Computed properties of TiWRu3Co3 (P-4m2)

The starting structure is that of TaCo3 (Pm-3m), with half of the Co replaced by Ru and Ta replaced by equal parts of Ti and W in one ordered arrangement.

r2SCAN: meta-GGA DFT (VASP), gave the structure
PBEsol: plane-wave DFT (VASP), relaxed for itself
MACE-MPA-0: machine-learned potential, relaxed for itself

Computing times, on virtual CPUs of a shared Intel Xeon server
Method | k-points | One run
r2SCAN (VASP) | 10×10×5 | not given
r2SCAN (GPAW) | 10×10×5 | 3 min on 8 CPUs
PBEsol (VASP) | 10×10×5 | not given
TM (VASP) | 10×10×5 | not given
MACE-MPA-0 | n/a | under 1 s on 1 CPU
One run is the wall time to compute the 8-atom cell from scratch, at fixed geometry with those k-points, plus any analysis of its bands, orbitals and charges, which differs between methods.

The properties listed below are for a state with no moment on Co. The density of states is a broadened average over interpolated bands, and can be 20% or more from the value at the Fermi level itself.

The crystal is tetragonal (P-4m2). Its primitive cell in JSON:
{"lattice_angstrom": [[0.0, 0.0, 3.7107], [-3.7107, 0.0, 0.0], [0.0, -7.3893, 0.0]], "species": ["Ti", "Co", "Co", "Co", "Ru", "Ru", "Ru", "W"], "fractional": [[0.0, 0.0, 0.5], [0.5, 0.5, 0.0], [0.5, 0.0, 0.2373], [0.0, 0.5, 0.7627], [0.0, 0.5, 0.2424], [0.5, 0.5, 0.5], [0.5, 0.0, 0.7576], [0.0, 0.0, 0.0]]}

Formation energy (eV/atom): r2SCAN gives −0.060, PBEsol gives −0.165, MACE-MPA-0 gives −0.165
Volume per atom (Å³): r2SCAN gives 12.72, PBEsol gives 12.51, MACE-MPA-0 gives 13.12
Bulk modulus (GPa): MACE-MPA-0 gives 251
Density of states at E_F (states/eV per atom): r2SCAN gives 1.00, PBEsol gives 1.06

It has no band gap in r2SCAN, and the states at the Fermi level are mainly Co d and Ru d.

At 0 K, MACE-MPA-0 finds no imaginary vibration in a supercell of 32 atoms.